Relaxed structures: CuPtF6

Films of CuPtF6 with (10-10) faces were cut to different thicknesses. Each has the bulk's composition, and bare surfaces. The in-plane lattice was held at the bulk's, and all atoms relaxed.

CuPtF6 (R-3), spin-polarized, relaxed in r2SCAN:
{"group": "R-3", "cell": {"a": 4.943, "c": 13.753}, "sites": [["Cu", "3a", 0, 0, 0], ["F", "18f", 0.0043, 0.65, 0.2493], ["Pt", "3b", 0, 0, 0.5]]}

CuPtF6 (R-3), spin-polarized, relaxed in PBEsol:
{"group": "R-3", "cell": {"a": 4.98, "c": 13.713}, "sites": [["Cu", "3a", 0, 0, 0], ["F", "18f", 0.0066, 0.3574, 0.2491], ["Pt", "3b", 0, 0, 0.5]]}

The (10-10) surface of CuPtF6 (R-3), 5.8 Å film, spin-polarized, relaxed in r2SCAN:
32
Lattice="4.9433 0 0 0 13.7518 0 0 0 17.5213" pbc="T T F"
F 0.445 11.42 5.382
F 3.695 7.965 5.813
F 1.679 9.426 6.585
F 0.052 2.164 6.719
F 2.443 12.152 7.078
F 2.44 1.149 7.186
Cu 2.66 7.916 7.187
Pt 0.796 11.073 7.187
F 4.161 10.051 7.488
F 4.916 12.816 7.53
Pt 1.553 2.817 7.618
F 3.529 6.461 7.817
F 0.698 4.585 7.953
F 3.237 3.553 8.278
F 1.279 7.658 8.419
Cu 3.269 13.287 8.409
Cu 4.146 5.049 9.112
F 1.193 10.678 9.103
F 4.178 1.031 9.243
F 1.773 -0.001 9.569
F 3.886 11.875 9.704
Pt 0.918 1.767 9.903
F 2.499 5.519 9.991
F 3.254 8.285 10.033
F 0.031 3.435 10.335
Pt 1.676 7.263 10.334
Cu 4.755 10.42 10.335
F 0.029 6.183 10.443
F 2.419 2.42 10.802
F 0.793 8.91 10.936
F 3.72 10.37 11.708
F 2.027 6.916 12.139

The (10-10) surface of CuPtF6 (R-3), 5.8 Å film, spin-polarized, relaxed in PBEsol:
32
Lattice="4.9802 0 0 0 13.7134 0 0 0 17.5213" pbc="T T F"
F 0.485 11.372 5.353
F 3.666 7.886 5.777
F 1.702 9.385 6.561
F 0.09 2.06 6.72
F 2.448 12.093 7.069
F 2.499 1.105 7.204
Cu 2.67 7.863 7.187
Pt 0.811 11.029 7.162
F 4.214 10.008 7.426
F 4.958 12.753 7.506
Pt 1.583 2.764 7.6
F 3.573 6.426 7.83
F 0.714 4.501 7.867
F 3.26 3.52 8.216
Cu 3.286 13.258 8.434
F 1.304 7.634 8.451
Cu 4.184 5.026 9.087
F 1.186 10.65 9.071
F 4.21 1.051 9.306
F 1.777 0.07 9.654
F 3.897 11.859 9.691
Pt 0.907 1.807 9.921
F 2.513 5.532 10.016
F 3.256 8.277 10.096
F 4.971 3.466 10.317
Cu 4.8 10.421 10.334
Pt 1.679 7.255 10.359
F 0.042 6.192 10.452
F 2.4 2.511 10.801
F 0.788 8.9 10.96
F 3.804 10.398 11.744
F 2.005 6.913 12.168

The (10-10) surface of CuPtF6 (R-3), 7.2 Å film, spin-polarized, relaxed in r2SCAN:
40
Lattice="4.9433 0 0 0 13.7518 0 0 0 18.9591" pbc="T T F"
F 3.607 8.942 5.545
F 1.192 4.176 6.515
F 3.683 3.629 6.648
F 4.556 12.134 6.625
Cu 2.37 9.215 6.712
F 0.618 1.542 6.899
F 4.612 6.341 6.851
Pt 2.149 2.559 6.953
F 0.696 9.793 7.383
F 3.095 1.029 7.551
F 2.176 7.477 7.656
Cu 4.801 4.871 7.806
F 3.214 10.31 8.171
Pt 4.853 11.322 8.302
F 1.579 12.36 8.435
F 4.806 3.23 8.855
F 3.221 5.191 8.893
F 0.841 5.826 9.342
F 4.068 12.79 9.316
Cu 2.472 0 9.48
Pt 2.472 6.876 9.48
F 0.876 0.962 9.644
F 4.103 7.926 9.617
F 1.722 8.56 10.066
F 0.137 10.521 10.104
F 3.364 1.392 10.524
Pt 0.09 2.43 10.657
F 1.73 3.442 10.788
Cu 0.142 8.88 11.153
F 2.767 6.275 11.303
F 1.848 12.723 11.408
F 4.248 3.959 11.576
Pt 2.795 11.193 12.007
F 0.331 7.411 12.108
F 4.326 12.209 12.06
Cu 2.573 4.536 12.247
F 0.387 1.618 12.334
F 1.26 10.123 12.311
F 3.751 9.575 12.444
F 1.336 4.81 13.414

The (10-10) surface of CuPtF6 (R-3), 7.2 Å film, spin-polarized, relaxed in PBEsol:
40
Lattice="4.9802 0 0 0 13.7134 0 0 0 18.9591" pbc="T T F"
F 3.566 8.922 5.486
F 1.066 3.981 6.43
F 4.533 11.965 6.544
F 3.571 3.489 6.709
Cu 2.376 9.173 6.711
F 4.679 6.237 6.774
F 0.535 1.359 6.965
Pt 2.037 2.428 7.01
F 0.678 9.686 7.354
F 2.23 7.415 7.641
F 3.004 0.936 7.741
Cu 4.808 4.793 7.781
F 3.22 10.211 8.175
Pt 4.867 11.232 8.248
F 1.53 12.262 8.346
F 4.81 3.187 8.886
F 3.273 5.18 8.933
F 4.094 12.715 9.23
F 0.865 5.81 9.323
Cu 2.49 0 9.48
Pt 2.49 6.857 9.48
F 4.115 7.903 9.636
F 0.887 0.999 9.729
F 1.707 8.533 10.026
F 0.171 10.527 10.073
F 3.451 1.451 10.613
Pt 0.113 2.481 10.711
F 1.761 3.503 10.784
Cu 0.172 8.921 11.178
F 1.976 12.778 11.218
F 2.75 6.299 11.318
F 4.303 4.028 11.605
Pt 2.943 11.285 11.949
F 4.445 12.355 11.994
Cu 2.604 4.541 12.248
F 0.301 7.477 12.185
F 1.409 10.224 12.251
F 0.448 1.749 12.416
F 3.914 9.732 12.529
F 1.414 4.792 13.473
